Relaxed structures from a DFT study of interstitial Ta in Y3Al5O12 (Ia-3d)

They can include metastable forms and reference structures, such as a clean host or a free molecule. Learned potentials proposed many of the starting structures, and made any amorphous part.

A periodic cell (Al20O48TaY12, charge +2, atomic moments summing to 0.8 μB), relaxed in r2SCAN:
81
Lattice="6.0052 6.0052 -6.0052 6.0052 6.0052 6.0052 6.0052 -6.0052 -6.0052" pbc="T T T"
O 11.695 0.549 -10.268
Al 10.592 0.005 -9.006
O 13.232 2.345 -8.649
O 9.386 1.157 -8.444
Al 12.014 2.942 -7.531
O 8.407 3.332 -7.245
O 7.824 -0.439 -6.649
O 6.635 -4.289 -6.386
O 11.403 1.751 -6.387
O 12.635 4.149 -6.398
Y 14.879 4.524 -6.322
Y 9.053 1.415 -6.087
Al 9.169 4.438 -6.113
Al 8.997 -1.548 -5.953
O 6.652 1.72 -5.797
O 7.732 5.382 -5.461
O 10.232 -0.416 -5.388
O 13.832 6.305 -5.38
Ta 7.053 3.448 -4.886
O 8.357 -2.707 -4.795
O 9.673 3.362 -4.788
Y 6.011 -3.047 -4.51
Y 11.957 2.977 -4.538
Al 4.636 3.382 -4.351
O 6.389 -0.623 -4.255
O 12.423 0.607 -4.256
O 11.68 5.338 -4.268
O 9.382 7.125 -3.691
O 8.649 1.251 -3.629
O 15.59 4.678 -3.609
O 13.246 8.354 -3.433
Al 7.518 0.011 -3.073
Y 10.525 -0.039 -3.081
O 4.6 2.184 -3.071
O 7.496 3.675 -3.067
Al 10.557 5.95 -3.059
Y 4.522 -0.064 -3.012
Y 13.556 5.932 -3.039
Al 15.022 8.96 -3.036
Y 7.555 6.034 -2.867
Al 2.871 2.796 -2.753
Al 9.177 2.957 -2.839
O 13.239 3.541 -2.694
O 4.791 -2.441 -2.621
O 10.868 2.326 -2.634
O 8.645 -1.248 -2.523
O 2.511 1.083 -2.306
O 9.508 4.774 -2.317
O 11.7 6.546 -1.865
O 6.449 0.543 -1.791
O 5.661 5.4 -1.761
Y 11.916 8.863 -1.665
Y 6.045 2.945 -1.524
Al 12.055 2.947 -1.499
O 9.594 8.547 -1.359
O 8.482 2.577 -1.145
O 3.536 3.299 -1.127
O 10.19 0.356 -0.671
O 4.273 -0.372 -0.639
O 7.818 6.372 -0.582
O 11.461 4.154 -0.379
Al 11.936 0.011 -0.11
Al 9.103 7.45 -0.077
Al 6.042 -0.011 -0.02
Y 3.002 1.432 0.028
Y 9.037 4.459 0.019
Al 12.043 5.94 -0.047
Al 6.027 5.965 0.003
Al 9.037 1.458 0.061
O 11.238 10.177 0.103
O 5.436 1.741 0.328
O 6.64 4.194 0.342
O 10.283 6.325 0.555
O 9.67 2.588 1.239
O 8.852 8.696 1.174
Al 6.037 2.962 1.434
O 8.658 4.737 2.37
O 4.772 3.536 2.52
Al 2.998 2.939 2.909
Al 7.48 5.897 2.97
O 6.32 5.326 4.15

A periodic cell (Al20O48TaY12, charge +1, atomic moments summing to 1.9 μB), relaxed in r2SCAN:
81
Lattice="6.0052 6.0052 -6.0052 6.0052 6.0052 6.0052 6.0052 -6.0052 -6.0052" pbc="T T T"
O 11.609 0.553 -10.246
Al 10.479 -0.003 -9.015
O 13.305 2.386 -8.535
O 9.334 1.196 -8.414
Al 12.01 2.997 -7.51
O 8.388 3.357 -7.193
O 7.813 -0.334 -6.611
O 6.635 -4.297 -6.472
O 11.343 1.822 -6.375
O 12.593 4.228 -6.388
Al 9.022 -1.474 -6.017
Al 11.938 0.062 -6.01
Y 9.005 1.515 -5.992
Al 8.993 4.5 -5.994
Y 15.006 4.512 -6.005
Al 12.032 6.016 -5.968
O 6.597 1.834 -5.666
O 10.208 -0.337 -5.392
O 7.778 5.624 -5.41
O 13.796 6.375 -5.375
O 8.487 -2.599 -4.773
O 14.403 2.634 -4.796
O 9.609 3.375 -4.792
Y 6.393 -3.341 -4.497
Al 5.992 3.031 -4.522
Y 11.989 3.019 -4.512
O 6.29 -0.421 -4.213
O 12.374 0.618 -4.217
O 11.636 5.403 -4.227
O 8.627 1.21 -3.65
O 15.359 4.795 -3.622
O 9.387 7.234 -3.599
O 4.763 2.461 -3.386
O 7.204 3.614 -3.394
O 13.177 8.419 -3.355
Al 8.991 2.978 -3.053
Al 7.492 0.031 -2.991
Y 10.494 0.007 -3.01
Al 14.963 3.054 -3.009
Y 7.492 5.984 -3.043
Al 10.512 6.014 -3.02
Y 13.499 5.998 -3.026
Al 9.05 9.02 -2.956
Al 14.907 8.934 -2.917
O 4.775 -2.55 -2.701
Y 4.49 0.317 -2.7
O 13.199 3.648 -2.651
O 10.781 2.41 -2.631
O 9.379 4.784 -2.462
O 8.614 -1.2 -2.4
O 2.551 1.296 -2.379
O 5.6 5.423 -1.791
O 11.658 6.616 -1.823
O 6.429 0.642 -1.72
Al 12.027 2.977 -1.519
Y 5.956 3.062 -1.509
Y 11.986 9.037 -1.504
O 8.347 2.556 -1.307
O 3.588 3.391 -1.222
O 9.646 8.653 -1.197
O 4.216 -0.369 -0.557
O 10.207 0.387 -0.611
O 7.682 6.493 -0.633
Y 8.586 4.529 -0.352
O 11.587 4.208 -0.328
Al 12.088 6.11 -0.091
Y 3.019 1.507 0.045
Al 8.964 1.502 -0.042
Al 8.979 7.518 -0.024
O 5.389 1.796 0.373
O 6.495 4.25 0.387
O 10.208 6.317 0.431
O 11.38 10.236 0.355
O 9.41 2.693 1.187
Ta 10.503 4.443 1.429
Al 5.96 3.006 1.514
O 8.696 4.809 2.554
O 4.775 3.632 2.651
Al 7.493 6.031 3.016
O 6.358 5.371 4.195
Al 5.992 5.968 5.963

A periodic cell (Al20O48TaY12, charge -1), relaxed in r2SCAN:
81
Lattice="6.0052 6.0052 -6.0052 6.0052 6.0052 6.0052 6.0052 -6.0052 -6.0052" pbc="T T T"
O 11.629 0.485 -10.178
Al 10.491 0.013 -8.952
O 13.256 2.439 -8.672
O 9.529 1.398 -8.46
Al 12.056 3.051 -7.543
O 8.439 3.464 -7.226
O 8.075 -0.163 -6.982
O 11.46 1.835 -6.392
O 12.656 4.275 -6.406
O 6.81 -4.368 -6.154
Al 8.922 -1.488 -6.056
Y 9.097 1.559 -6.084
Al 9.061 4.529 -5.977
Y 15.051 4.576 -5.975
Al 6.106 5.965 -5.863
O 6.593 1.905 -5.574
Al 5.782 0.308 -5.544
O 13.922 6.474 -5.528
O 10.216 -0.365 -5.443
O 7.847 5.564 -5.312
O 9.647 3.38 -4.814
Y 6.123 -2.767 -4.665
O 8.549 -2.557 -4.679
O 14.35 2.761 -4.74
Al 5.98 3.121 -4.464
Y 12.002 3.057 -4.485
O 12.455 0.606 -4.298
O 11.727 5.431 -4.259
O 6.344 -0.458 -3.994
O 8.55 1.209 -3.688
O 15.269 4.84 -3.519
O 9.437 7.219 -3.542
O 7.211 3.652 -3.36
O 4.785 2.515 -3.341
Y 13.606 6.483 -3.269
Y 10.463 -0.081 -3.221
Al 8.979 2.982 -3.064
Al 3.101 -2.853 -3.025
Y 7.528 6.048 -2.989
Al 10.611 5.975 -2.951
O 10.69 2.125 -2.911
Al 3 2.988 -2.937
Al 9.042 8.998 -2.938
Y 4.492 0.021 -2.816
Al 7.527 0.088 -2.845
O 4.851 -2.272 -2.625
O 9.36 4.775 -2.508
O 2.691 1.213 -2.351
O 13.023 3.052 -2.437
O 8.672 -1.144 -2.296
O 11.815 6.882 -1.969
O 5.636 5.428 -1.757
O 6.378 0.721 -1.687
Al 11.721 2.012 -1.488
Y 6.035 3.059 -1.468
Y 12.084 9.064 -1.507
O 8.387 2.673 -1.276
Ta 12.523 4.674 -1.312
O 3.64 3.355 -1.182
O 9.601 8.684 -1.152
O 10.424 0.627 -0.656
O 11 3.38 -0.696
O 7.839 6.415 -0.656
O 4.253 -0.316 -0.529
Y 9.197 4.572 -0.109
Al 6.048 0.05 0.014
Al 9.123 1.667 -0.046
Al 6.055 6.035 -0.032
Y 3.049 1.54 0.111
Al 8.909 7.605 0.061
O 6.624 4.284 0.35
O 11.378 10.28 0.345
O 5.465 1.833 0.452
O 10.082 6.604 0.873
O 9.592 2.741 1.248
Al 6.025 3.12 1.501
O 8.701 4.875 2.41
O 7.296 2.672 2.609
O 4.824 3.636 2.688
Al 7.551 6.064 2.955
O 6.373 5.615 4.196

A periodic cell (Al20O48TaY12, charge +1, atomic moments summing to 1.4 μB), relaxed in r2SCAN:
81
Lattice="6.0052 6.0052 -6.0052 6.0052 6.0052 6.0052 6.0052 -6.0052 -6.0052" pbc="T T T"
O 11.66 0.565 -10.264
Al 10.593 -0.033 -9.005
O 13.256 2.356 -8.642
O 9.405 1.145 -8.467
Al 12.023 2.946 -7.541
O 8.509 3.32 -7.32
O 7.844 -0.464 -6.669
O 6.621 -4.291 -6.379
O 11.433 1.749 -6.394
O 12.631 4.159 -6.409
Y 14.884 4.538 -6.354
Y 9.082 1.425 -6.124
Al 9.066 4.413 -6.065
Al 9.005 -1.544 -5.931
O 6.74 1.652 -5.828
O 10.238 -0.403 -5.381
O 7.704 5.398 -5.377
O 13.841 6.308 -5.393
O 8.368 -2.705 -4.78
Ta 6.856 3.3 -4.794
O 9.712 3.345 -4.795
Y 6.031 -3.045 -4.511
Y 11.97 2.986 -4.548
O 6.386 -0.626 -4.264
O 12.425 0.596 -4.255
Al 4.532 3.347 -4.33
O 11.698 5.349 -4.268
O 8.595 1.296 -3.657
O 9.408 7.14 -3.679
O 15.535 4.646 -3.539
O 13.259 8.359 -3.448
Al 7.502 0.028 -3.088
Y 10.52 -0.013 -3.078
O 7.546 3.782 -3.052
Al 10.586 5.975 -3.053
Y 4.509 -0.078 -2.998
O 4.51 2.147 -3.032
Y 13.568 5.942 -3.04
Al 9.178 3.003 -2.875
Y 7.56 6.018 -2.92
O 4.825 -2.445 -2.659
Al 2.826 2.785 -2.668
O 13.21 3.533 -2.674
O 10.857 2.317 -2.648
O 8.648 -1.222 -2.545
O 2.459 1.064 -2.261
O 9.582 4.787 -2.301
O 11.728 6.567 -1.867
O 6.43 0.532 -1.797
O 5.662 5.405 -1.749
Y 6.057 2.963 -1.591
Y 11.99 8.925 -1.638
Al 12.026 2.933 -1.494
O 9.622 8.566 -1.362
O 8.491 2.578 -1.166
O 3.536 3.295 -1.088
O 10.198 0.375 -0.693
O 4.232 -0.41 -0.607
O 7.832 6.368 -0.594
O 11.467 4.154 -0.376
Al 11.944 -0.005 -0.078
Al 12.059 5.929 -0.062
Al 9.115 7.456 -0.099
Al 6.024 -0.017 -0.023
Y 3.009 1.406 0.05
Al 9.039 1.466 0.043
Y 9.044 4.466 -0.007
Al 6.046 5.964 -0.002
O 11.191 10.226 0.16
O 5.432 1.735 0.316
O 6.644 4.187 0.324
O 10.297 6.338 0.542
O 9.675 2.596 1.219
O 8.809 8.697 1.151
Al 6.039 2.957 1.42
O 8.662 4.747 2.348
O 4.793 3.558 2.519
Al 3.026 2.941 2.913
Al 9.046 2.952 2.946
Al 7.473 5.881 2.971
O 6.322 5.31 4.163

A periodic cell (Al20O48TaY12, charge +1), relaxed in r2SCAN:
81
Lattice="6.0052 6.0052 -6.0052 6.0052 6.0052 6.0052 6.0052 -6.0052 -6.0052" pbc="T T T"
O 11.642 0.597 -10.279
Al 10.578 0 -9.005
O 13.225 2.338 -8.66
O 9.371 1.155 -8.446
Al 12.016 2.933 -7.533
O 8.395 3.357 -7.211
O 7.81 -0.477 -6.659
O 6.629 -4.277 -6.391
O 11.404 1.751 -6.39
O 12.643 4.144 -6.401
Y 14.904 4.508 -6.298
Al 9.166 4.471 -6.087
Al 9.004 -1.546 -5.957
Y 8.973 1.433 -6.035
O 6.643 1.689 -5.876
O 7.751 5.469 -5.457
O 10.228 -0.416 -5.379
O 13.841 6.298 -5.369
Ta 7.128 3.455 -4.902
O 8.359 -2.703 -4.797
O 9.678 3.377 -4.774
Y 6.005 -3.05 -4.512
Y 11.946 2.968 -4.548
O 6.39 -0.618 -4.252
O 12.423 0.608 -4.26
Al 4.735 3.374 -4.338
O 11.674 5.338 -4.279
O 9.38 7.122 -3.699
O 8.664 1.225 -3.593
O 15.595 4.65 -3.6
O 13.243 8.364 -3.425
Y 10.525 -0.055 -3.086
Al 7.521 -0.006 -3.059
O 4.6 2.172 -3.058
O 7.54 3.647 -3.063
Al 10.546 5.945 -3.07
Y 4.519 -0.058 -3.013
Y 13.547 5.933 -3.027
Al 15.017 8.962 -3.02
Y 7.525 5.991 -2.934
Al 2.886 2.824 -2.782
Al 9.191 2.944 -2.824
O 13.237 3.548 -2.706
O 4.786 -2.441 -2.614
O 10.878 2.32 -2.631
O 8.643 -1.266 -2.509
O 2.506 1.104 -2.316
O 9.521 4.766 -2.311
O 11.689 6.53 -1.885
O 6.455 0.537 -1.784
O 5.657 5.405 -1.763
Y 11.909 8.86 -1.646
Y 6.059 2.952 -1.545
Al 12.061 2.957 -1.503
O 9.587 8.535 -1.362
O 8.488 2.571 -1.131
O 3.542 3.309 -1.136
O 10.189 0.362 -0.672
O 4.281 -0.365 -0.645
O 7.813 6.367 -0.592
O 11.453 4.152 -0.378
Al 11.934 0.008 -0.095
Al 12.037 5.94 -0.057
Al 9.096 7.444 -0.078
Al 6.049 -0.011 -0.02
Y 2.994 1.444 0.016
Y 9.023 4.463 0.013
Al 6.019 5.976 -0.006
Al 9.043 1.456 0.075
O 11.228 10.186 0.086
O 5.45 1.744 0.323
O 6.635 4.198 0.341
O 10.274 6.314 0.556
O 9.657 2.602 1.247
O 8.865 8.684 1.176
Al 6.035 2.965 1.435
O 8.654 4.743 2.383
O 4.765 3.532 2.517
Al 2.992 2.925 2.91
Al 7.479 5.91 2.975
O 6.323 5.338 4.154

A periodic cell (Al40O96TaY24, charge +3), relaxed in r2SCAN:
161
Lattice="0 0 -12.0104 0 12.0104 0 12.0104 0 0" pbc="T T T"
Al 5.996 0.022 -12.002
Al 9.023 1.501 -11.993
Al 3.001 4.49 -11.982
Al 6 5.998 -12.001
O 0.642 7.766 -11.708
O 5.387 1.793 -11.631
O 6.612 4.215 -11.63
O 1.795 11.632 -11.463
O 7.781 0.396 -11.421
O 4.217 5.619 -11.385
O 10.23 6.402 -11.426
O 11.418 10.271 -11.356
O 9.604 2.653 -10.785
O 2.384 3.349 -10.759
O 8.362 8.591 -10.81
O 3.614 9.366 -10.801
Al 5.995 3.003 -10.503
Y 0.044 3.066 -10.515
Al 0.124 8.856 -10.502
Y 5.993 8.998 -10.502
O 11.647 0.606 -10.252
O 0.363 5.425 -10.236
O 6.359 6.606 -10.214
O 5.699 11.404 -10.215
Al 10.874 11.106 -9.809
O 9.228 10.717 -9.73
O 3.421 1.176 -9.62
O 8.634 4.833 -9.619
O 2.629 7.173 -9.596
O 7.219 2.401 -9.37
O 4.779 3.588 -9.361
O 10.817 8.458 -9.397
O 1.304 9.508 -9.391
Y 10.472 6.121 -9.175
Y 1.719 11.813 -9.181
Al 8.927 3.067 -9.052
Y 7.581 0.034 -9.001
Al 3.004 2.956 -8.991
Al 1.491 5.968 -8.985
Y 4.497 5.955 -9.009
Al 7.482 6.018 -8.991
Al 3.065 8.928 -8.994
Al 8.921 8.982 -9.006
Al 4.593 12.004 -8.995
O 10.779 3.651 -8.688
O 1.118 2.127 -8.648
O 4.801 8.353 -8.631
O 7.202 9.601 -8.622
O 9.463 1.309 -8.352
O 2.581 4.723 -8.395
O 8.649 7.217 -8.379
O 3.475 10.75 -8.406
O 11.67 11.24 -8.206
Ta 11.386 1.342 -8.119
O 5.679 0.627 -7.779
O 6.372 5.399 -7.776
O 0.313 6.579 -7.782
Y 5.969 2.997 -7.489
Y 0.043 8.936 -7.509
Al 5.991 9.004 -7.498
O 9.63 9.386 -7.251
O 3.56 2.609 -7.223
O 8.358 3.382 -7.201
O 2.411 8.624 -7.209
Al 11.255 3.976 -7.075
O 1.744 0.306 -6.617
O 10.246 5.391 -6.612
O 4.208 6.361 -6.619
O 7.797 11.664 -6.615
O 11.063 2.364 -6.376
O 6.6 7.802 -6.364
O 5.396 10.23 -6.374
O 0.687 4.394 -6.252
Al 5.99 0.001 -6.003
Al 2.947 1.482 -6.014
Y 3.003 4.502 -5.993
Al 5.971 6.023 -5.997
Al 3.058 7.527 -5.984
Y 8.979 7.532 -5.99
Y 3.048 10.501 -6.005
Al 9.02 10.529 -6.043
Y 8.879 1.531 -5.865
Al 8.838 4.485 -5.914
Al 0.129 6.132 -5.858
Al 0.033 11.9 -5.892
O 0.554 10.176 -5.675
O 6.577 1.795 -5.598
O 5.386 4.219 -5.63
O 11.368 7.781 -5.633
O 4.191 0.375 -5.416
O 7.754 5.709 -5.378
O 10.23 11.677 -5.415
O 1.839 6.466 -5.317
O 2.356 2.617 -4.787
O 3.63 8.669 -4.778
O 8.422 9.385 -4.822
O 9.484 3.432 -4.688
Al 5.961 3.015 -4.474
Y 5.998 9.02 -4.493
Al 11.98 8.997 -4.493
Y 0.047 3.022 -4.438
O 0.348 0.626 -4.227
O 11.648 5.443 -4.175
O 5.611 6.621 -4.209
O 6.357 11.407 -4.224
O 8.618 1.215 -3.572
O 3.36 4.781 -3.601
O 9.375 7.235 -3.612
O 2.596 10.797 -3.623
O 4.756 2.389 -3.356
O 1.187 8.418 -3.362
O 10.786 9.637 -3.375
O 7.178 3.624 -3.343
Al 1.488 0.002 -2.999
Y 4.486 0.007 -3.007
Al 7.469 0.003 -2.998
Y 10.471 0.016 -2.988
Al 2.998 3.003 -2.99
Al 8.976 3.027 -2.955
Y 1.511 6.005 -2.951
Al 4.491 6.001 -2.997
Y 7.482 6.021 -2.978
Al 10.492 6.021 -2.976
Al 2.998 9.015 -3.003
Al 9.002 9.013 -3.023
O 10.799 2.399 -2.624
O 1.217 3.625 -2.609
O 7.222 8.419 -2.63
O 4.771 9.624 -2.624
O 2.603 1.215 -2.384
O 9.364 4.812 -2.357
O 3.36 7.225 -2.395
O 8.615 10.798 -2.416
O 6.354 0.612 -1.784
O 5.617 5.405 -1.774
O 11.636 6.629 -1.778
O 0.344 11.394 -1.781
Y 5.988 3.01 -1.489
Al 11.999 3.029 -1.493
Y 0.007 9.005 -1.523
Al 5.981 8.999 -1.508
O 8.412 2.626 -1.202
O 3.596 3.367 -1.197
O 9.637 8.665 -1.214
O 2.379 9.376 -1.225
O 10.226 0.32 -0.572
O 1.792 5.614 -0.598
O 7.781 6.375 -0.615
O 4.226 11.642 -0.598
O 0.616 1.821 -0.375
O 11.392 4.235 -0.369
O 5.392 7.785 -0.37
O 6.581 10.223 -0.379
Al 0.046 0.094 -0.085
Y 8.823 10.488 -0.092
Y 3.047 1.507 -0.016
Y 8.985 4.502 -0.022
Al 0.01 5.991 -0.038
Y 3.041 7.485 -0.023
Al 8.995 7.509 -0.033
Al 3.032 10.487 -0.033

A periodic cell (Al40O96TaY24, charge +1, atomic moments summing to 1.4 μB), relaxed in r2SCAN:
161
Lattice="0 0 -12.0104 0 12.0104 0 12.0104 0 0" pbc="T T T"
Y 9.016 4.498 -11.981
Al 0.004 6.014 -12
Al 6.005 6.006 -11.994
Y 3 7.52 -12.007
Al 9.021 7.507 -12
Y 9.006 10.496 -12.004
Al 11.998 11.987 -11.991
Y 3.018 1.466 -11.92
Al 9.041 1.469 -11.936
Al 2.951 4.53 -11.898
O 5.405 1.774 -11.663
O 6.614 4.217 -11.665
O 0.616 7.797 -11.625
O 11.39 10.203 -11.622
O 7.801 0.349 -11.371
O 4.202 5.654 -11.366
O 10.238 6.381 -11.404
O 1.774 11.614 -11.399
O 9.646 2.622 -10.75
O 8.411 8.629 -10.787
O 3.598 9.379 -10.79
O 2.339 3.36 -10.738
Al 6.011 2.996 -10.554
Y 12.005 2.991 -10.481
Y 6.007 9.012 -10.513
Al 12.005 8.999 -10.494
O 11.64 0.576 -10.202
O 0.36 5.417 -10.221
O 6.381 6.609 -10.224
O 5.635 11.381 -10.238
O 3.363 1.181 -9.629
O 8.645 4.792 -9.62
O 2.628 7.239 -9.608
O 9.38 10.767 -9.594
O 7.22 2.4 -9.402
O 4.77 3.602 -9.442
O 10.8 8.38 -9.358
O 1.203 9.614 -9.362
Al 2.991 2.967 -9.046
Al 9.022 2.997 -9.016
Al 1.482 6.042 -9.034
Y 4.513 6.028 -9.044
Al 7.509 5.998 -9.011
Y 10.507 6.003 -9.008
Al 2.994 9.012 -9.002
Al 9.009 8.989 -9.001
Y 1.486 11.987 -8.999
Al 4.497 11.971 -9.031
Y 7.504 11.983 -9.011
Al 10.508 11.98 -8.997
O 1.209 2.369 -8.613
O 10.808 3.623 -8.624
O 4.787 8.404 -8.646
O 7.223 9.59 -8.64
O 2.611 4.795 -8.477
O 9.38 1.194 -8.409
O 8.637 7.205 -8.388
O 3.359 10.787 -8.393
O 5.622 0.56 -7.824
O 6.367 5.411 -7.799
O 0.377 6.586 -7.768
O 11.637 11.397 -7.765
Y 5.957 2.96 -7.605
Al 11.996 2.976 -7.508
Al 6.007 8.992 -7.514
Y 12.006 9.009 -7.493
O 3.589 2.61 -7.312
O 8.486 3.36 -7.264
O 2.37 8.659 -7.209
O 9.622 9.334 -7.2
O 4.16 6.44 -6.672
O 1.791 0.389 -6.58
O 10.203 5.654 -6.572
O 7.816 11.573 -6.64
O 11.409 1.777 -6.361
O 0.582 4.198 -6.365
O 6.62 7.77 -6.38
O 5.4 10.194 -6.377
Y 2.843 4.588 -6.29
Y 9.051 1.45 -6.078
Al 3.066 1.486 -6.07
Al 5.92 6.058 -6.054
Al 9.045 4.462 -6.018
Al 11.986 6.032 -5.979
Al 2.973 7.543 -5.991
Y 8.976 7.494 -6.005
Y 3.003 10.515 -5.997
Al 9.023 10.476 -5.995
Al 0.009 12 -5.984
Al 6.019 11.96 -6.034
O 6.705 1.677 -5.811
O 5.156 4.277 -5.822
O 11.402 7.794 -5.624
O 0.608 10.228 -5.614
O 4.247 0.363 -5.42
O 1.786 6.376 -5.385
O 10.224 11.624 -5.375
O 7.686 5.451 -5.334
O 2.765 2.735 -4.818
Ta 6.832 3.335 -4.764
O 9.698 3.381 -4.759
O 3.604 8.65 -4.783
O 8.395 9.353 -4.787
Y 11.943 3.013 -4.501
Y 6.005 9.013 -4.494
Al 12.008 9.006 -4.494
Al 4.5 3.4 -4.287
O 0.376 0.629 -4.214
O 11.672 5.409 -4.211
O 5.631 6.636 -4.235
O 6.364 11.402 -4.222
O 8.574 1.31 -3.62
O 9.385 7.208 -3.624
O 2.621 10.786 -3.608
O 3.49 4.728 -3.545
O 1.217 8.393 -3.375
O 10.786 9.604 -3.375
Al 7.492 0.028 -3.02
O 4.465 2.201 -2.989
O 7.538 3.823 -3.011
Y 1.527 6.007 -2.99
Al 4.557 6.044 -2.97
Al 10.563 6.049 -2.99
Al 2.996 9.001 -3.003
Al 9.009 9.019 -3.007
Al 1.432 11.924 -2.987
Y 4.478 11.975 -2.955
Y 10.479 12.005 -2.992
Y 7.547 6.067 -2.891
Al 9.164 3.036 -2.841
O 10.837 2.344 -2.6
Al 2.786 2.829 -2.633
O 1.166 3.592 -2.632
O 7.226 8.42 -2.62
O 4.785 9.59 -2.627
O 3.364 7.208 -2.408
O 8.637 10.82 -2.427
O 9.569 4.826 -2.27
O 2.425 1.113 -2.23
O 6.387 0.597 -1.782
O 11.705 6.645 -1.789
O 0.294 11.342 -1.787
O 5.634 5.449 -1.738
Y 6.037 3.001 -1.562
Al 6.005 9.013 -1.49
Y 12.003 9 -1.486
Al 11.996 2.983 -1.442
O 9.606 8.631 -1.224
O 2.396 9.375 -1.223
O 8.502 2.595 -1.136
O 3.482 3.379 -1.068
O 10.225 0.341 -0.578
O 1.784 5.647 -0.587
O 7.801 6.38 -0.582
O 4.221 11.624 -0.599
O 5.394 7.799 -0.36
O 6.626 10.223 -0.371
O 0.578 1.77 -0.322
O 11.438 4.215 -0.33
Al 2.997 10.499 -0.001
Al 6.017 12.008 -0.005

A periodic cell (Al40O96TaY24, charge -1), relaxed in r2SCAN:
161
Lattice="0 0 -12.0104 0 12.0104 0 12.0104 0 0" pbc="T T T"
Y 9.002 4.519 -11.985
O 0.62 7.799 -11.674
O 11.376 10.164 -11.689
O 5.498 1.768 -11.601
O 6.601 4.223 -11.64
O 1.773 11.68 -11.639
O 7.799 0.336 -11.39
O 4.23 5.651 -11.406
O 10.229 6.424 -11.419
O 9.514 2.594 -10.776
O 2.631 3.333 -10.782
O 8.395 8.629 -10.789
O 3.602 9.385 -10.799
Ta 1.502 1.502 -10.511
Al 6.035 3.019 -10.489
Y 11.655 3.357 -10.51
Y 6.008 9.005 -10.509
Al 11.994 8.978 -10.529
O 11.681 0.373 -10.236
O 0.409 5.498 -10.243
O 6.383 6.618 -10.229
O 5.628 11.41 -10.219
O 8.588 4.783 -9.599
O 2.667 7.214 -9.628
O 9.363 10.783 -9.613
O 3.332 1.228 -9.379
O 10.789 8.412 -9.378
O 1.234 9.514 -9.417
O 7.214 2.382 -9.344
O 4.849 3.637 -9.329
Al 8.956 3.005 -8.972
Al 1.521 6.035 -8.992
Y 4.532 6.026 -9.001
Al 7.5 6.02 -9
Y 10.494 6.01 -9.034
Al 3.038 8.956 -9.006
Al 9.008 9.007 -9.002
Al 4.509 11.996 -8.975
Y 7.506 12.007 -9.005
Al 10.504 11.978 -8.994
Al 3.096 3.095 -8.915
O 1.228 2.629 -8.678
Y 1.501 11.657 -8.654
O 4.82 8.359 -8.642
O 7.215 9.615 -8.641
O 10.69 3.639 -8.51
O 9.384 1.211 -8.408
O 2.681 4.849 -8.374
O 8.633 7.227 -8.404
O 3.5 10.69 -8.371
O 5.65 0.605 -7.78
O 6.382 5.423 -7.777
O 0.369 6.601 -7.788
O 11.512 11.374 -7.688
Y 6.026 3.009 -7.478
Al 11.996 3.035 -7.501
Y 0.026 9.003 -7.492
Al 6.011 9.006 -7.503
O 3.636 2.682 -7.161
O 8.358 3.368 -7.191
O 2.411 8.589 -7.227
O 9.592 9.368 -7.214
O 10.216 5.645 -6.59
O 4.233 6.383 -6.588
O 7.798 11.644 -6.613
O 1.767 0.409 -6.511
O 11.41 1.791 -6.382
O 0.605 4.23 -6.361
O 6.619 7.795 -6.372
O 5.42 10.216 -6.366
Al 3.018 1.521 -5.975
Y 9.004 1.501 -6.002
Y 3.009 4.532 -5.985
Al 9.006 4.508 -6
Al 6.015 6.016 -5.995
Al 12.004 6.006 -6.006
Al 3.01 7.5 -5.991
Y 9.011 7.507 -6.009
Y 2.976 10.494 -6
Al 9.002 10.506 -6.004
Al 6.004 12.004 -6.004
Al 11.973 12.008 -5.954
O 6.618 1.782 -5.627
O 5.422 4.234 -5.628
O 11.406 7.786 -5.631
O 0.591 10.23 -5.587
O 4.223 0.371 -5.409
O 7.794 5.639 -5.391
O 1.781 6.384 -5.393
O 10.192 11.645 -5.356
O 2.381 2.667 -4.797
O 9.615 3.369 -4.796
O 3.606 8.633 -4.784
O 8.393 9.375 -4.792
Al 6.019 3.011 -4.511
Y 12.007 3.005 -4.504
Y 6.001 9.012 -4.504
Al 12.002 8.993 -4.497
O 0.335 0.621 -4.211
O 11.643 5.397 -4.212
O 5.639 6.62 -4.215
O 6.379 11.407 -4.225
O 3.368 4.821 -3.652
O 8.629 1.221 -3.616
O 9.374 7.218 -3.617
O 2.632 10.79 -3.598
O 4.783 2.412 -3.422
O 7.227 3.606 -3.378
O 1.221 8.395 -3.382
O 10.779 9.591 -3.38
Al 3.004 3.039 -3.054
Y 4.519 0.027 -3.007
Al 9.007 3.009 -3.002
Y 1.501 6.008 -3.007
Al 4.507 6.011 -3.004
Y 7.506 6.001 -2.999
Al 10.505 6.007 -3.008
Al 3.009 9.009 -3.004
Al 8.997 8.998 -3.013
Al 1.481 11.994 -3.033
Al 7.513 12.002 -3.017
Y 10.48 12.005 -3.023
O 10.783 2.398 -2.648
O 1.211 3.603 -2.626
O 7.218 8.394 -2.636
O 4.796 9.593 -2.642
O 2.592 1.235 -2.497
O 9.368 4.797 -2.418
O 3.369 7.215 -2.395
O 8.63 10.779 -2.42
O 6.424 0.592 -1.781
O 5.644 5.42 -1.794
O 11.645 6.654 -1.818
O 0.321 11.377 -1.847
Y 6.01 2.977 -1.516
Al 11.977 3.017 -1.507
Al 6.007 9.003 -1.505
Y 12.003 8.987 -1.53
O 3.639 3.502 -1.32
O 8.412 2.632 -1.221
O 9.59 8.631 -1.231
O 2.397 9.363 -1.228
O 10.164 0.321 -0.633
O 1.791 5.628 -0.6
O 7.785 6.38 -0.604
O 4.322 11.513 -0.636
O 11.373 4.323 -0.498
Y 3.357 1.502 -0.355
O 5.397 7.799 -0.367
O 6.654 10.193 -0.366
O 0.371 1.774 -0.331
Al 11.917 11.918 -0.093
Al 8.978 1.481 -0.016
Al 3.035 4.51 -0.014
Al 6.006 6.005 -0.006
Al 12.008 6.057 -0.036
Y 3.005 7.507 -0.003
Al 8.993 7.513 -0.008
Al 3.016 10.504 -0.033
Y 8.987 10.481 -0.007
Al 6.056 11.975 -0.002
